Relaxed structures from a DFT study of interstitial As in C (Fd-3m)

They can include metastable forms, forms that only their symmetry keeps from distorting, and reference structures, such as a clean host or a free molecule. Many lattices were held, and may come from another functional.

A supercell with the defect (1 As and 64 C atoms, charge +2, net moment 1 μB), relaxed in r2SCAN:
65
Lattice="0 0 7.1222 0 -7.1222 0 7.1222 0 0" pbc="T T T"
C 2.213 -4.902 0.448
C 0.442 -3.131 0.448
C 0.506 -6.694 0.495
C 3.952 -6.669 0.502
C 5.773 -4.851 0.484
C 3.987 -3.166 0.501
C 5.799 -1.391 0.509
C 2.187 -1.348 0.495
C 6.691 -5.775 1.325
C 1.334 -4.009 1.337
C 4.9 -0.444 1.339
C 3.091 -5.778 1.36
C 4.892 -3.995 1.368
C 6.69 -2.254 1.36
C 3.101 -2.243 1.352
C 1.361 -0.451 1.365
C 2.22 -6.673 2.219
C 5.811 -6.656 2.182
C 0.454 -4.888 2.22
C 4.003 -4.864 2.215
C 2.224 -3.119 2.242
C 5.795 -3.122 2.224
C 0.492 -1.34 2.204
C 3.995 -1.346 2.202
C 4.903 -5.721 3.034
C 6.767 -0.431 3.013
C 1.367 -5.777 3.095
C 3.123 -3.991 3.128
C 6.684 -3.98 3.098
C 1.348 -2.223 3.125
C 4.902 -2.238 3.068
C 3.085 -0.446 3.062
C 3.97 -6.596 3.828
C 5.911 -1.328 3.802
C 0.502 -6.668 3.948
C 2.238 -4.892 4.007
C 5.79 -4.849 3.953
C 0.451 -3.108 4.006
C 4.014 -3.095 4.028
C 2.233 -1.331 4.02
C 4.902 -0.432 4.263
C 6.788 -5.678 4.727
C 3.129 -5.798 4.89
C 1.342 -4.002 4.898
C 4.896 -3.993 4.899
C 3.068 -2.259 4.939
C 6.676 -2.208 4.888
C 1.35 -0.444 4.897
C 4.774 -0.85 5.454
C 2.231 -6.694 5.79
C 0.468 -4.876 5.77
C 3.968 -4.865 5.792
C 2.199 -3.145 5.799
C 5.766 -3.112 5.791
C 0.486 -1.373 5.798
As 5.851 -6.642 5.881
C 3.791 -1.502 6.037
C 1.345 -5.796 6.672
C 3.085 -4.01 6.685
C 6.668 -4 6.669
C 1.338 -2.259 6.686
C 4.748 -5.653 6.816
C 4.866 -2.32 6.785
C 6.841 -0.591 6.841
C 3.029 -0.459 6.775

A supercell with the defect (1 As and 216 C atoms, charge +2, net moment 1 μB), relaxed in r2SCAN:
217
Lattice="0 0 10.6834 0 -10.6834 0 10.6834 0 0" pbc="T T T"
C 2.229 -8.457 0.445
C 0.445 -6.677 0.444
C 3.999 -6.68 0.448
C 2.223 -4.905 0.448
C 0.511 -10.258 0.515
C 4 -10.242 0.453
C 7.502 -10.235 0.522
C 5.77 -8.454 0.454
C 9.331 -8.411 0.501
C 7.557 -6.669 0.452
C 5.772 -4.911 0.457
C 9.344 -4.904 0.452
C 7.546 -3.185 0.521
C 0.449 -3.133 0.454
C 3.993 -3.131 0.457
C 9.355 -1.399 0.529
C 2.24 -1.347 0.455
C 5.72 -1.35 0.517
C 3.117 -9.348 1.338
C 1.335 -7.568 1.332
C 4.886 -7.566 1.34
C 3.112 -5.792 1.338
C 6.667 -5.792 1.346
C 10.237 -5.788 1.337
C 1.337 -4.018 1.341
C 4.887 -4.016 1.346
C 3.114 -2.237 1.347
C 6.638 -9.341 1.381
C 10.242 -9.35 1.359
C 8.449 -7.535 1.37
C 8.45 -4.045 1.375
C 10.245 -2.266 1.384
C 6.654 -2.247 1.376
C 1.379 -0.454 1.38
C 4.86 -0.452 1.374
C 8.452 -0.452 1.37
C 2.248 -10.241 2.243
C 9.348 -10.239 2.24
C 0.452 -8.452 2.228
C 4.002 -8.456 2.227
C 7.556 -8.447 2.244
C 2.225 -6.679 2.225
C 5.779 -6.679 2.23
C 9.346 -6.661 2.239
C 0.447 -4.903 2.227
C 4.001 -4.903 2.232
C 7.561 -4.915 2.246
C 2.226 -3.125 2.23
C 5.773 -3.131 2.248
C 0.46 -1.348 2.247
C 3.991 -1.342 2.245
C 7.556 -1.348 2.246
C 5.76 -10.238 2.251
C 9.349 -3.145 2.253
C 1.348 -9.344 3.112
C 4.884 -9.344 3.124
C 8.455 -9.339 3.116
C 3.116 -7.565 3.115
C 6.669 -7.558 3.123
C 10.242 -7.556 3.111
C 1.338 -5.788 3.115
C 4.892 -5.788 3.121
C 8.454 -5.784 3.127
C 3.115 -4.012 3.121
C 6.67 -4.018 3.127
C 10.242 -4.02 3.125
C 1.347 -2.235 3.123
C 4.886 -2.234 3.126
C 8.457 -2.238 3.124
C 3.123 -0.448 3.126
C 6.666 -0.447 3.123
C 10.248 -0.448 3.117
C 0.463 -10.234 3.988
C 4.004 -10.238 4.005
C 7.563 -10.233 3.995
C 2.233 -8.453 4.002
C 5.778 -8.45 4.002
C 9.353 -8.441 3.989
C 0.45 -6.671 4.002
C 4.005 -6.676 4.007
C 7.565 -6.664 4.003
C 2.228 -4.899 4.007
C 5.783 -4.899 4.015
C 9.35 -4.899 4.008
C 0.455 -3.126 4.002
C 4.005 -3.122 4.014
C 7.563 -3.126 4.005
C 2.244 -1.339 3.999
C 5.776 -1.341 4.004
C 9.354 -1.341 3.996
C 3.127 -9.343 4.888
C 6.669 -9.336 4.875
C 10.256 -9.329 4.857
C 1.345 -7.557 4.886
C 4.896 -7.562 4.897
C 8.458 -7.539 4.869
C 3.118 -5.785 4.897
C 6.675 -5.782 4.902
C 10.242 -5.777 4.89
C 1.341 -4.008 4.897
C 4.895 -4.009 4.903
C 8.457 -4.014 4.889
C 3.122 -2.23 4.899
C 6.667 -2.235 4.88
C 10.255 -2.231 4.874
C 1.372 -0.444 4.863
C 4.884 -0.446 4.884
C 8.462 -0.441 4.866
C 9.376 -10.213 5.716
C 7.566 -8.414 5.733
C 0.503 -1.335 5.723
C 7.554 -1.343 5.737
C 2.253 -10.235 5.764
C 5.759 -10.233 5.752
C 4.01 -8.452 5.783
C 0.459 -8.444 5.761
C 2.231 -6.672 5.783
C 5.785 -6.671 5.788
C 9.351 -6.654 5.767
C 0.45 -4.893 5.784
C 4.007 -4.897 5.79
C 7.567 -4.89 5.791
C 2.234 -3.12 5.786
C 5.787 -3.116 5.79
C 9.359 -3.132 5.758
C 4.01 -1.338 5.787
C 10.335 -0.428 6.547
C 1.379 -9.335 6.636
C 8.466 -9.276 6.566
C 10.247 -7.53 6.638
C 8.456 -2.245 6.608
C 6.632 -0.448 6.599
C 4.893 -9.347 6.67
C 3.125 -7.559 6.672
C 6.678 -7.558 6.668
C 1.341 -5.779 6.673
C 4.898 -5.783 6.678
C 8.458 -5.777 6.675
C 3.119 -4.007 6.678
C 6.677 -3.998 6.684
C 10.24 -4.005 6.673
C 1.35 -2.224 6.665
C 4.898 -2.228 6.681
C 3.126 -0.445 6.672
C 9.476 -1.327 7.347
C 7.53 -10.156 7.366
C 0.51 -10.23 7.492
C 9.352 -8.406 7.496
C 4.009 -10.238 7.566
C 5.787 -8.459 7.56
C 2.244 -8.449 7.556
C 0.451 -6.662 7.557
C 4.009 -6.675 7.566
C 7.564 -6.669 7.562
C 2.228 -4.896 7.566
C 5.785 -4.895 7.572
C 9.347 -4.89 7.567
C 0.45 -3.114 7.56
C 4.006 -3.121 7.571
C 7.572 -3.104 7.586
C 2.237 -1.34 7.561
C 5.781 -1.331 7.577
C 8.456 -0.443 7.805
C 10.352 -9.239 8.278
C 6.684 -9.361 8.448
C 1.358 -7.546 8.447
C 10.238 -2.211 8.447
C 3.123 -9.345 8.454
C 4.895 -7.567 8.457
C 8.457 -7.554 8.45
C 3.116 -5.788 8.458
C 6.671 -5.784 8.46
C 10.239 -5.78 8.454
C 1.337 -4.008 8.457
C 4.878 -4.024 8.467
C 8.453 -4.005 8.464
C 6.619 -2.266 8.503
C 3.119 -2.233 8.46
C 1.357 -0.444 8.45
C 4.891 -0.449 8.462
C 8.318 -0.83 9.011
C 2.237 -10.24 9.345
C 4.007 -8.458 9.347
C 0.478 -8.429 9.33
C 2.232 -6.671 9.346
C 5.771 -6.668 9.35
C 9.345 -6.67 9.344
C 0.444 -4.896 9.347
C 5.779 -10.258 9.359
C 7.527 -8.421 9.351
C 3.996 -4.908 9.352
C 7.559 -4.9 9.354
C 5.745 -3.155 9.366
C 2.238 -3.134 9.351
C 9.325 -3.119 9.36
C 0.495 -1.375 9.358
C 4.001 -1.344 9.354
As 9.413 -10.202 9.452
C 7.347 -1.506 9.608
C 1.351 -9.356 10.239
C 4.891 -9.348 10.242
C 3.116 -7.568 10.238
C 10.231 -7.558 10.235
C 6.645 -7.544 10.24
C 1.334 -5.788 10.237
C 4.883 -5.791 10.243
C 8.452 -5.786 10.242
C 3.114 -4.022 10.243
C 10.237 -4.009 10.242
C 1.365 -2.26 10.242
C 3.118 -0.451 10.243
C 6.659 -4.033 10.26
C 4.869 -2.241 10.261
C 8.301 -9.211 10.391
C 8.423 -2.329 10.361
C 10.406 -0.597 10.415
C 6.573 -0.463 10.353

A supercell with the defect (1 As and 64 C atoms, charge +2, net moment 1 μB), relaxed in HSE06 with r2SCAN's correction to the forces for the k-mesh:
65
Lattice="0 0 7.0868 0 -7.0868 0 7.0868 0 0" pbc="T T T"
C 2.199 -4.881 0.445
C 0.438 -3.119 0.445
C 0.501 -6.663 0.492
C 3.931 -6.64 0.498
C 5.742 -4.832 0.48
C 3.964 -3.156 0.498
C 5.767 -1.388 0.505
C 2.174 -1.346 0.491
C 6.654 -5.749 1.319
C 1.324 -3.991 1.332
C 3.082 -2.234 1.346
C 4.871 -0.444 1.334
C 3.072 -5.751 1.354
C 4.865 -3.978 1.362
C 6.653 -2.245 1.355
C 1.351 -0.451 1.359
C 2.206 -6.643 2.207
C 5.779 -6.627 2.173
C 0.449 -4.867 2.209
C 3.98 -4.843 2.203
C 2.211 -3.107 2.231
C 5.763 -3.11 2.212
C 0.487 -1.338 2.192
C 3.973 -1.342 2.192
C 4.875 -5.695 3.021
C 3.066 -0.445 3.049
C 6.73 -0.429 3
C 1.356 -5.749 3.08
C 3.104 -3.973 3.114
C 6.646 -3.962 3.084
C 1.338 -2.214 3.111
C 4.875 -2.228 3.056
C 3.943 -6.562 3.81
C 5.882 -1.328 3.784
C 0.498 -6.639 3.927
C 5.758 -4.828 3.933
C 2.224 -4.87 3.986
C 0.446 -3.096 3.986
C 3.992 -3.083 4.007
C 2.22 -1.328 3.999
C 4.873 -0.429 4.243
C 6.753 -5.649 4.702
C 3.109 -5.77 4.866
C 1.332 -3.984 4.874
C 4.868 -3.976 4.875
C 3.048 -2.251 4.915
C 6.638 -2.199 4.866
C 1.338 -0.444 4.874
C 4.756 -0.867 5.423
C 0.463 -4.855 5.74
C 2.218 -6.664 5.761
As 5.821 -6.611 5.849
C 3.946 -4.844 5.761
C 2.185 -3.133 5.769
C 5.736 -3.1 5.762
C 0.482 -1.37 5.768
C 3.766 -1.503 6.009
C 1.333 -5.769 6.639
C 6.632 -3.983 6.637
C 3.066 -3.992 6.653
C 1.329 -2.25 6.654
C 3.011 -0.456 6.741
C 4.718 -5.627 6.783
C 4.839 -2.311 6.753
C 6.804 -0.593 6.811

A supercell with the defect (1 As and 64 C atoms, charge +2, net moment 1 μB), relaxed in PBEsol with r2SCAN's correction to the forces for the k-mesh:
65
Lattice="0 0 7.1099 0 -7.1099 0 7.1099 0 0" pbc="T T T"
C 2.207 -4.897 0.447
C 0.439 -3.13 0.446
C 0.503 -6.684 0.493
C 3.944 -6.662 0.499
C 5.762 -4.848 0.481
C 3.976 -3.165 0.499
C 2.182 -1.351 0.493
C 5.787 -1.392 0.507
C 6.675 -5.768 1.324
C 1.329 -4.004 1.336
C 4.887 -0.445 1.338
C 3.082 -5.769 1.358
C 4.881 -3.99 1.366
C 6.675 -2.253 1.36
C 3.093 -2.241 1.351
C 1.355 -0.451 1.364
C 2.214 -6.665 2.214
C 5.797 -6.649 2.181
C 0.45 -4.883 2.216
C 3.993 -4.858 2.209
C 2.218 -3.118 2.238
C 5.782 -3.12 2.219
C 0.488 -1.344 2.2
C 3.987 -1.346 2.2
C 4.89 -5.713 3.031
C 6.751 -0.43 3.012
C 1.362 -5.767 3.089
C 3.115 -3.986 3.123
C 6.669 -3.974 3.093
C 1.342 -2.222 3.12
C 4.891 -2.235 3.067
C 3.075 -0.447 3.059
C 3.952 -6.583 3.824
C 5.898 -1.334 3.799
C 0.501 -6.66 3.94
C 5.777 -4.844 3.946
C 2.231 -4.885 3.998
C 0.448 -3.106 3.999
C 4.005 -3.093 4.019
C 2.227 -1.332 4.011
C 4.895 -0.414 4.265
C 6.782 -5.661 4.714
C 3.118 -5.788 4.881
C 1.336 -3.996 4.889
C 4.884 -3.99 4.891
C 3.056 -2.26 4.927
C 6.659 -2.206 4.884
C 1.343 -0.445 4.889
C 4.77 -0.879 5.448
C 2.225 -6.685 5.779
C 0.466 -4.871 5.759
C 3.959 -4.86 5.779
C 2.191 -3.145 5.787
C 5.756 -3.112 5.781
C 0.484 -1.375 5.787
As 5.839 -6.636 5.862
C 3.772 -1.514 6.025
C 1.337 -5.787 6.661
C 3.075 -4.004 6.674
C 6.654 -3.997 6.658
C 1.334 -2.258 6.676
C 4.731 -5.644 6.807
C 4.86 -2.319 6.774
C 6.831 -0.598 6.836
C 3.021 -0.455 6.764
